Relaxed structures: Cd2SeTe

The amount of Bi in Cd2SeTe was varied, by putting it in place of one Te atom in cells of 32 and 16 atoms. In each cell the atoms and the lattice relaxed.

Cd2SeTe (Pmn21), relaxed in LDA (CP2K):
{"group": "Pmn2_1", "cell": {"a": 4.412, "b": 7.636, "c": 7.222}, "sites": [["Cd", "2a", 0, 0.0991, 0.9861], ["Cd", "2a", 0, 0.4297, 0.5148], ["Se", "2a", 0, 0.4262, 0.8798], ["Te", "2a", 0, 0.0906, 0.371]]}

Bi substituting for Te in Cd2SeTe (Pmn21), 12.5% Bi, spin-polarized, relaxed in r2SCAN (VASP):
32
Lattice="0 7.8786 7.3915 0 -7.8644 7.3765 8.8213 0.0071 7.384" pbc="T T T"
Bi 0 0.834 2.702
Cd 2.097 -0.908 3.692
Cd 0 3.44 3.848
Se 0 -4.531 6.43
Te 6.613 -0.733 6.37
Te 2.211 -0.727 6.495
Se 0 3.372 6.537
Cd 0 -7.087 7.25
Cd 0 0.825 7.287
Cd 4.45 0.788 7.293
Cd 2.184 -3.393 7.495
Cd 2.227 4.528 7.488
Te 0 0.732 10.116
Te 4.577 0.741 10.127
Se 6.588 -3.379 10.167
Se 2.21 -3.259 10.173
Se 2.234 4.493 10.175
Se 6.611 4.612 10.18
Cd 2.285 -0.717 10.928
Cd 6.725 -0.901 11.076
Cd 4.36 -4.492 11.188
Cd 0 3.365 11.15
Cd 4.462 3.38 11.195
Te 2.208 -0.726 13.754
Se 4.419 -4.539 13.87
Te 6.611 -0.72 13.879
Se 4.402 3.332 13.878
Cd 4.372 0.795 14.677
Cd 6.637 -3.385 14.879
Cd 6.595 4.535 14.872
Te 4.244 0.748 17.511
Cd 6.537 -0.71 18.312

Bi substituting for Te in Cd2SeTe (Pmn21), 12.5% Bi, spin-polarized, relaxed in PBEsol (VASP):
32
Lattice="0 7.8077 7.3247 0 -7.7967 7.3131 8.7306 0.0055 7.3189" pbc="T T T"
Bi 0 0.816 2.68
Cd 2.069 -0.887 3.645
Cd 0 3.395 3.818
Te 6.545 -0.729 6.313
Se 0 -4.496 6.376
Te 2.194 -0.725 6.43
Se 0 3.338 6.481
Cd 0 -7.024 7.193
Cd 0 0.809 7.218
Cd 4.403 0.784 7.235
Cd 2.16 -3.36 7.433
Cd 2.204 4.488 7.426
Te 0 0.728 10.023
Te 4.52 0.733 10.038
Se 6.516 -3.348 10.08
Se 2.183 -3.239 10.087
Se 2.215 4.454 10.086
Se 6.547 4.563 10.093
Cd 2.255 -0.718 10.832
Cd 6.661 -0.882 10.964
Cd 4.317 -4.458 11.092
Cd 0 3.341 11.05
Cd 4.414 3.345 11.097
Te 2.185 -0.723 13.632
Te 6.537 -0.72 13.749
Se 4.374 -4.5 13.75
Se 4.356 3.302 13.756
Cd 4.328 0.789 14.554
Cd 6.527 4.493 14.745
Cd 6.571 -3.354 14.751
Te 4.21 0.738 17.357
Cd 6.475 -0.713 18.151

Bi substituting for Te in Cd2SeTe (Pmn21), 12.5% Bi, spin-polarized, relaxed in LDA (CP2K) (doubtful):
32
Lattice="0 7.7283 7.2708 0 -7.7223 7.2643 8.6805 0.003 7.2675" pbc="T T T"
Bi 0 0.781 2.672
Cd 2.073 -0.864 3.6
Cd 0 3.333 3.782
Se 0 -4.446 6.335
Te 6.512 -0.715 6.277
Te 2.183 -0.718 6.371
Se 0 3.308 6.427
Cd 0 -6.942 7.172
Cd 0 0.802 7.163
Cd 4.372 0.782 7.182
Cd 2.149 -3.327 7.385
Cd 2.188 4.438 7.375
Te 0 0.719 9.949
Se 6.48 -3.317 10.011
Se 2.168 -3.228 10.019
Te 4.462 0.718 9.965
Se 2.2 4.408 10.014
Se 6.512 4.497 10.022
Cd 2.225 -0.733 10.765
Cd 6.607 -0.861 10.867
Cd 4.299 -4.415 11.016
Cd 0 3.312 10.978
Cd 4.381 3.31 11.019
Te 2.168 -0.712 13.544
Te 6.498 -0.715 13.639
Se 4.348 -4.449 13.654
Se 4.332 3.276 13.657
Cd 4.309 0.785 14.45
Cd 6.493 4.441 14.643
Cd 6.532 -3.324 14.652
Te 4.218 0.721 17.233
Cd 6.455 -0.73 18.032

Bi substituting for Te in Cd2SeTe (Pmn21), 25% Bi, relaxed in r2SCAN (VASP):
16
Lattice="-4.3395 -0.0071 -7.4282 4.3395 -0.0071 -7.4282 4.3395 -7.9619 -0.0076" pbc="T T T"
Bi 4.34 -7.106 -12.168
Se 2.202 -3.365 -12.061
Cd 2.089 -0.865 -11.212
Cd 4.34 -4.561 -10.917
Se 0 -4.602 -8.431
Te -2.173 -0.778 -8.395
Te 2.173 -0.778 -8.395
Se 4.34 -4.622 -8.244
Cd 0 -7.127 -7.564
Cd 4.34 -7.188 -7.505
Cd -2.13 -3.414 -7.315
Cd 2.13 -3.414 -7.315
Te 4.34 -7.239 -4.663
Se 2.137 -3.358 -4.633
Cd 2.251 -0.858 -3.784
Cd 4.34 -4.538 -3.688

Bi substituting for Te in Cd2SeTe (Pmn21), 25% Bi, relaxed in PBEsol (VASP):
16
Lattice="-4.2972 -0.0083 -7.367 4.2972 -0.0083 -7.367 4.2972 -7.886 -0.009" pbc="T T T"
Bi 4.297 -7.033 -12.081
Se 2.185 -3.34 -11.961
Cd 2.063 -0.859 -11.122
Cd 4.297 -4.518 -10.814
Se 0 -4.557 -8.366
Te -2.149 -0.772 -8.329
Te 2.149 -0.772 -8.329
Se 4.297 -4.579 -8.17
Cd 0 -7.061 -7.518
Cd 4.297 -7.122 -7.432
Cd -2.107 -3.38 -7.253
Cd 2.107 -3.38 -7.253
Te 4.297 -7.175 -4.62
Se 2.112 -3.331 -4.594
Cd 2.234 -0.851 -3.755
Cd 4.297 -4.499 -3.663

Bi substituting for Te in Cd2SeTe (Pmn21), 25% Bi, relaxed in LDA (CP2K):
16
Lattice="-4.2732 -0.0051 -7.3141 4.2732 -0.0051 -7.3141 4.2732 -7.8028 -0.0056" pbc="T T T"
Bi 4.273 -6.973 -11.98
Se 2.173 -3.304 -11.875
Cd 2.059 -0.842 -11.043
Cd 4.273 -4.476 -10.748
Se 0 -4.501 -8.301
Te -2.144 -0.757 -8.27
Te 2.144 -0.757 -8.27
Se 4.273 -4.521 -8.121
Cd 0 -6.974 -7.436
Cd 4.273 -7.04 -7.384
Cd -2.098 -3.345 -7.199
Cd 2.098 -3.345 -7.199
Te 4.273 -7.096 -4.591
Se 2.1 -3.299 -4.561
Cd 2.214 -0.837 -3.729
Cd 4.273 -4.445 -3.63
